Rb3CrO4 (I-42m)

This crystal was built from K3CrO4 (I-42m) by replacing K by Rb.

Structure relaxed by PBEsol in the program VASP. Also run on that structure: LDA+U (GPAW; U = 3.7 eV on Cr 3d). Relaxed separately: r2SCAN (VASP).

Computing times, on virtual CPUs of a shared Intel Xeon server
Method | k-points | One run
PBEsol (VASP) | 8×8×8 | not given
LDA+U (GPAW) | 8×8×8 | 3.8 min on 6 CPUs
r2SCAN (VASP) | 8×8×8 | not given
MGGAC (VASP) | 8×8×8 | not given
HSE06 (VASP) | 4×4×4 | not given
One run is the wall time to compute the 8-atom cell from scratch, at fixed geometry with those k-points, plus any analysis of its bands, orbitals and charges, which differs between methods.

A machine-learned potential finds that this structure, once disturbed, distorts and gains at least 43 meV per atom. Optical values are for the mean permittivity over polarisations, from direct transitions, broadened by 0.1 eV or more, and lack excitons, local fields and phonons. They have a k-mesh of their own, which can leave them a few per cent off. The onset of absorption is not the band gap. In tests on known crystals, it was typically 23% too low in PBEsol and 8% too low in r2SCAN. Where d or f shells are partly filled, semilocal DFT can put their empty levels several eV too low, or make an insulator a metal, and the spectrum is then far off. They have a k-mesh of their own (12×12×12), which can leave them a few per cent off. In tests on transparent crystals, the index at 589 nm was typically 11% too high in PBEsol and 6% too high in r2SCAN. Bulk Rb3CrO4 was computed with parallel spins. At its relaxed geometry under PBEsol, one antiparallel start ends within 15 meV per magnetic atom, so the true order is left open.

The crystal is tetragonal (I-42m). Its primitive cell in POSCAR format:
Rb3CrO4
1.0
-3.3626 3.3626 3.6125
3.3626 -3.3626 3.6125
3.3626 3.3626 -3.6125
O Rb Cr
4 3 1
Direct
0.5159 0.5159 0.2971
0.4841 0.7813 0
0.2187 0.2187 0.7029
0.7813 0.4841 0
0 0 0
0.75 0.25 0.5
0.25 0.75 0.5
0.5 0.5 0

At 0 K, the machine-learned potential CHGNet 0.3.0 finds it unstable, with imaginary vibration at the zone centre (down to 74i cm⁻¹).

Property | PBEsol | LDA+U | r2SCAN
Band gap (eV) | 0.00 | 1.60 | 0.32
Formation energy (eV/atom) | −1.840 | n/a | −1.932
Spin moment per atom (μB) | 0.12 | 0.12 | 0.12
Volume per atom (Å³) | 20.42 | n/a | 20.76
Onset of strong absorption (10 per μm), in eV | n/a | n/a | 2.97
Reflectance at 589 nm (%) | 10.1 | n/a | 9.7

It has no band gap in PBEsol, and the states at the Fermi level are mainly Cr d and O p. PBEsol+DMFT in the program w2dynamics has no result, as its self-consistent loop didn't settle.